Relaxed structures: Ba2TaRuO6

A uniaxial stress strained Ba2TaRuO6 along [100]. Positive strain is tensile. The atoms and the rest of the lattice relaxed, so that the only stress is the imposed one.

Ba2TaRuO6 (P4/mmm), spin-polarized, relaxed in r2SCAN (VASP):
{"group": "P4/mmm", "cell": {"a": 4.07, "c": 8.112}, "sites": [["Ba", "2g", 0, 0, 0.2711], ["O", "2e", 0, 0.5, 0.5], ["O", "2f", 0, 0.5, 0], ["O", "2h", 0.5, 0.5, 0.2413], ["Ru", "1d", 0.5, 0.5, 0.5], ["Ta", "1c", 0.5, 0.5, 0]]}

Ba2TaRuO6 (P4/mmm), -1% uniaxial strain along [100], spin-polarized, relaxed in r2SCAN (VASP):
{"group": "Pmmm", "cell": {"a": 4.029, "b": 4.084, "c": 8.126}, "sites": [["Ba", "2q", 0, 0, 0.2711], ["O", "1b", 0.5, 0, 0], ["O", "1d", 0.5, 0, 0.5], ["O", "1e", 0, 0.5, 0], ["O", "1g", 0, 0.5, 0.5], ["O", "2t", 0.5, 0.5, 0.2413], ["Ru", "1h", 0.5, 0.5, 0.5], ["Ta", "1f", 0.5, 0.5, 0]]}

Ba2TaRuO6 (P4/mmm), -1% uniaxial strain along [100], spin-polarized, relaxed in PBEsol (Quantum ESPRESSO):
{"group": "Pmmm", "cell": {"a": 4.007, "b": 4.062, "c": 8.05}, "sites": [["Ba", "2q", 0, 0, 0.2702], ["O", "1b", 0.5, 0, 0], ["O", "1d", 0.5, 0, 0.5], ["O", "1e", 0, 0.5, 0], ["O", "1g", 0, 0.5, 0.5], ["O", "2t", 0.5, 0.5, 0.2437], ["Ru", "1h", 0.5, 0.5, 0.5], ["Ta", "1f", 0.5, 0.5, 0]]}

Ba2TaRuO6 (P4/mmm), -2% uniaxial strain along [100], spin-polarized, relaxed in r2SCAN (VASP):
{"group": "Pmmm", "cell": {"a": 3.989, "b": 4.101, "c": 8.139}, "sites": [["Ba", "2q", 0, 0, 0.271], ["O", "1b", 0.5, 0, 0], ["O", "1d", 0.5, 0, 0.5], ["O", "1e", 0, 0.5, 0], ["O", "1g", 0, 0.5, 0.5], ["O", "2t", 0.5, 0.5, 0.2412], ["Ru", "1h", 0.5, 0.5, 0.5], ["Ta", "1f", 0.5, 0.5, 0]]}

Ba2TaRuO6 (P4/mmm), -2% uniaxial strain along [100], spin-polarized, relaxed in PBEsol (Quantum ESPRESSO) (doubtful):
{"group": "Pmmm", "cell": {"a": 3.966, "b": 4.079, "c": 8.062}, "sites": [["Ba", "2q", 0, 0, 0.2703], ["O", "1b", 0.5, 0, 0], ["O", "1d", 0.5, 0, 0.5], ["O", "1e", 0, 0.5, 0], ["O", "1g", 0, 0.5, 0.5], ["O", "2t", 0.5, 0.5, 0.2437], ["Ru", "1h", 0.5, 0.5, 0.5], ["Ta", "1f", 0.5, 0.5, 0]]}

Ba2TaRuO6 (P4/mmm), -3% uniaxial strain along [100], spin-polarized, relaxed in r2SCAN (VASP):
{"group": "Pmmm", "cell": {"a": 3.948, "b": 4.123, "c": 8.153}, "sites": [["Ba", "2q", 0, 0, 0.271], ["O", "1b", 0.5, 0, 0], ["O", "1d", 0.5, 0, 0.5], ["O", "1e", 0, 0.5, 0], ["O", "1g", 0, 0.5, 0.5], ["O", "2t", 0.5, 0.5, 0.2411], ["Ru", "1h", 0.5, 0.5, 0.5], ["Ta", "1f", 0.5, 0.5, 0]]}

Ba2TaRuO6 (P4/mmm), -3% uniaxial strain along [100], spin-polarized, relaxed in PBEsol (Quantum ESPRESSO) (doubtful):
{"group": "Pmmm", "cell": {"a": 3.926, "b": 4.101, "c": 8.074}, "sites": [["Ba", "2q", 0, 0, 0.2703], ["O", "1b", 0.5, 0, 0], ["O", "1d", 0.5, 0, 0.5], ["O", "1e", 0, 0.5, 0], ["O", "1g", 0, 0.5, 0.5], ["O", "2t", 0.5, 0.5, 0.2436], ["Ru", "1h", 0.5, 0.5, 0.5], ["Ta", "1f", 0.5, 0.5, 0]]}

Ba2TaRuO6 (P4/mmm), -3% uniaxial strain along [100], other dimensions held, spin-polarized, relaxed in r2SCAN (VASP):
{"group": "Pmmm", "cell": {"a": 3.948, "b": 4.07, "c": 8.112}, "sites": [["Ba", "2q", 0, 0, 0.2706], ["O", "1b", 0.5, 0, 0], ["O", "1d", 0.5, 0, 0.5], ["O", "1e", 0, 0.5, 0], ["O", "1g", 0, 0.5, 0.5], ["O", "2t", 0.5, 0.5, 0.2418], ["Ru", "1h", 0.5, 0.5, 0.5], ["Ta", "1f", 0.5, 0.5, 0]]}

Ba2TaRuO6 (P4/mmm), -3% uniaxial strain along [100], other dimensions held, spin-polarized, relaxed in PBEsol (Quantum ESPRESSO) (doubtful):
{"group": "Pmmm", "cell": {"a": 3.926, "b": 4.047, "c": 8.037}, "sites": [["Ba", "2q", 0, 0, 0.2699], ["O", "1b", 0.5, 0, 0], ["O", "1d", 0.5, 0, 0.5], ["O", "1e", 0, 0.5, 0], ["O", "1g", 0, 0.5, 0.5], ["O", "2t", 0.5, 0.5, 0.2441], ["Ru", "1h", 0.5, 0.5, 0.5], ["Ta", "1f", 0.5, 0.5, 0]]}
